Computed properties of InAlB2P4 (I-42m)

InAlB2P4 was built from InGaB2N4 (I-42m; itself made from BN by substitution) by replacing Ga by Al, then replacing N by P.

VASP relaxed the cell in r2SCAN, with PBE PAW potentials (B, Al, P, In_d), a 520 eV cutoff, Gaussian smearing of 0.02 eV. A copy was also relaxed with the hybrid HSE06 (VASP) and PBEsol (VASP).

Computing times, on virtual CPUs of a shared Intel Xeon server
Method | k-points | One run
r2SCAN (VASP) | 7×7×7 | 3.2 min on 1 CPU
PBEsol (VASP) | 7×7×7 | 1.8 min on 1 CPU
LAK (VASP) | 7×7×7 | 3.1 min on 2 CPUs
v2-sregTM (VASP) | 7×7×7 | 2.5 min on 1 CPU
B1WC (VASP) | 3×3×3 | 79 s on 16 CPUs
HSE06 (VASP) | 3×3×3 | 70 s on 12 CPUs
RPA@r2SCAN (VASP) | n/a | 87 min on 16 CPUs
One run is the wall time to compute the 8-atom cell from scratch, at fixed geometry with those k-points, plus any analysis of its bands, orbitals and charges, which differs between methods. Semilocal runs correct the energies, forces and stresses of B1WC (VASP) and HSE06 (VASP) for a coarse k-mesh, and a single run's time leaves them out. The RPA's time for a cell covers about twenty starts of its program, on the primitive cell and several k-meshes, which count as one run.

The formation energy's elemental references include orthorhombic P. The hardness isn't simulated, but is estimated as 0.151 times the shear modulus, by Teter's empirical rule. In tests on known covalent crystals, that was typically within 20% of the measured hardness, and at times 50% off. It leaves out the hardening of real samples by alloying, dopants and other defects. The HSE06 k-mesh is coarse, which can put its gap about 0.1 eV off.

Property | r2SCAN | HSE06 | PBEsol
Band gap (eV) | 0.88 | 1.26 | 0.45
Formation energy (eV/atom) | −0.175 | −0.152 | −0.094
Volume per atom (Å³) | 16.78 | 16.65 | 16.56
Bulk modulus (GPa) | 109 | n/a | 108
Vickers hardness estimate (GPa) | 10.9 | n/a | 9.9
Harmonic-mean electron mass (m_e) | n/a | 0.451 | 0.478

In r2SCAN the gap is direct; the valence edge is mainly P p; the conduction edge is mainly B p and P s. The machine-learned potential MACE-MPA-0 disagrees on the Vickers hardness estimate, giving 5.1 GPa.

At 0 K, PBEsol finds no imaginary vibration at the zone centre. The RPA's numerical error is about 5 meV per atom in a crystal with a clear gap and 15 in one without, or at times three times that, so it doesn't resolve smaller differences. In RPA@r2SCAN (VASP), at the r2SCAN geometry, this crystal's formation energy from the elements is −0.195 eV/atom.

Tetragonal, I-42m (No. 121), with a = 5.000 Å, c = 10.737 Å
B 4d (0, 1/2, 1/4)
P 8i (0.238, 0.238, 0.3499)
Al 2b (0, 0, 1/2)
In 2a (0, 0, 0)